Relaxed structures: Li4RhH4

In Li4RhH4, every Rh atom was replaced by V, Ga, In or Bi. Each began in the structure of Li4RhH4, and the atoms and the lattice relaxed within its symmetry.

Li4RhH4 (I4/m), relaxed in rSCAN (GPAW):
{"group": "I4/m", "cell": {"a": 6.259, "c": 4.093}, "sites": [["H", "8h", 0.0652, 0.7363, 0], ["Li", "8h", 0.114, 0.7203, 0.5], ["Rh", "2a", 0, 0, 0]]}

Li4BiH4 (I4/m), unstable to distortion according to a learned potential, relaxed in rSCAN (GPAW):
{"group": "I4/m", "cell": {"a": 7.386, "c": 3.666}, "sites": [["Bi", "2a", 0, 0, 0], ["H", "8h", 0.1506, 0.6532, 0], ["Li", "8h", 0.1169, 0.6877, 0.5]]}
